Monoclinic La4SnPbO10 from first principles

This crystal was built from La2SnO5 (Pbam) by replacing 50% of the Sn by Pb in an ordered pattern.

HSE06: hybrid DFT (our DFT code), gave the structure
G0W0@PBE: many-body GW (VASP), at the HSE06 geometry
r2SCAN: meta-GGA DFT (our DFT code), relaxed for itself

Computing times, on virtual CPUs of a shared AMD EPYC server
Method | k-points | One run
HSE06 (our DFT code) | 4×3×7 | 2.2 min on 4 CPUs
r2SCAN (our DFT code) | 4×3×7 | 91 s on 1 CPU
r2SCAN+D3(BJ) (VASP) | 4×3×7 | not given
SCAN+rVV10 (VASP) | 4×3×7 | not given
HISS (our DFT code) | 3×2×5 | 71 s on 2 CPUs
G0W0@PBE (VASP) | 2×1×4 | not given
evGW0@r2SCAN (VASP) | 2×1×4 | not given
One run is the wall time to compute the 16-atom cell from scratch, at fixed geometry with those k-points, plus any analysis of its bands, orbitals and charges, which differs between methods. Semilocal runs correct the energies, forces and stresses of HISS (our DFT code) for a coarse k-mesh, and a single run's time leaves them out.

The G0W0@PBE k-mesh misses a band edge, which was reached by a step of 0.10 eV along the r2SCAN bands. Spin-orbit coupling is left out of the properties listed below, though the crystal holds Pb.

The crystal is monoclinic (P2/m). Its primitive cell in POSCAR format:
La4SnPbO10
1.0
6.5884 -0.0615 0
-0.0909 9.7901 0
0 0 3.4158
O Pb Sn La
10 1 1 4
Direct
0 0.5 0.5
0.5 0 0.5
0.1717 0.0846 0
0.8283 0.9154 0
0.6664 0.4279 0
0.3336 0.5721 0
0.1549 0.8051 0.5
0.8451 0.1949 0.5
0.6488 0.687 0.5
0.3512 0.313 0.5
0 0 0.5
0.5 0.5 0.5
0.0538 0.3354 0
0.9462 0.6646 0
0.5494 0.1707 0
0.4506 0.8293 0

At 0 K, PBEsol in our DFT code finds no imaginary vibration at the zone centre.

Property | HSE06 | G0W0@PBE | r2SCAN
Band gap (eV) | 2.79 | 2.25 | 1.70
Formation energy (eV/atom) | −2.658 | n/a | −2.858
Volume per atom (Å³) | 13.77 | n/a | 13.90
Bulk modulus (GPa) | 154 | n/a | 153

The self-consistent evGW0@r2SCAN in the program VASP gives a band gap of 2.56 eV. The hybrid HISS in our DFT code disagrees on the band gap, giving 3.71 eV. Local-orbital PBEsol in the program CP2K disagrees on the band gap, giving 0.93 eV.